Crystal record: Mo2ZrS4Te2 (P-3m1)

Mo2ZrS4Te2 was derived from Hf2ZrS4Te2 (P-3m1; itself made from HfS2 by substitution) by replacing Hf by Mo.

VASP relaxed the cell in r2SCAN+rVV10, with PBE PAW potentials (S, Zr_sv, Mo_sv, Te), a 500 eV cutoff, Gaussian smearing of 0.1 eV. That geometry also served for the hybrid HSE06 (VASP). A copy was also relaxed with rev-vdW-DF2 (VASP).

Computing times, on virtual CPUs of a shared AMD EPYC server
Method | k-points | One run
r2SCAN+rVV10 (VASP) | 9×9×2 | not given
rev-vdW-DF2 (VASP) | 9×9×2 | not given
N12-SX (VASP) | 5×5×1 | not given
HSE06 (VASP) | 10×10×2 | not given
PBEsol+DMFT (w2dynamics) | 12×12×2 | 10 min on 8 CPUs
One run is the wall time to compute the 9-atom cell from scratch, at fixed geometry with those k-points, plus any analysis of its bands, orbitals and charges, which differs between methods. HSE06 (VASP) takes its exact exchange from every second k-point along each axis. DMFT's k-points and times are for primitive cells, which can have fewer atoms, and one run covers its bands and all the iterations of its loop.

A machine-learned potential finds that this structure, once disturbed, distorts and gains at least 78 meV per atom. The formation energy's elemental references include the S8 molecule. HSE06 tends to make a metal's bands too wide and its moments too large, so a GGA is often nearer to measurement. The density of states is a broadened average over interpolated bands, and can be 20% or more from the value at the Fermi level itself.

Property | r2SCAN+rVV10 | HSE06 | rev-vdW-DF2
Formation energy (eV/atom) | −0.877 | n/a | −0.825
Volume per atom (Å³) | 21.80 | n/a | 21.29
Density of states at E_F (states/eV per atom) | 0.21 | 0.13 | 0.25

It has no band gap in r2SCAN+rVV10, and the states at the Fermi level are mainly Mo d and Zr d. It has none in HSE06 either. Dynamical mean-field theory (PBEsol+DMFT in w2dynamics; U = 3.2 eV and J = 0.53 eV on Mo d; a static U of 3 eV on S p and 2 eV on Te p) describes the paramagnet at 600 K. Such results depend on U and J, and some true Mott insulators stay metals. The paramagnet is a Fermi liquid. It has a mass enhancement of 1.1 and no large unscreened d moment.

The crystal is trigonal (P-3m1). Its primitive cell in POSCAR format:
Mo2ZrS4Te2
1.0
3.477 0 0
-1.7385 3.0111 0
0 0 18.741
S Zr Te Mo
4 1 2 2
Direct
0.3333 0.6667 0.0824
0.6667 0.3333 0.5736
0.3333 0.6667 0.4264
0.6667 0.3333 0.9176
0 0 0
0.6667 0.3333 0.2521
0.3333 0.6667 0.7479
0 0 0.354
0 0 0.646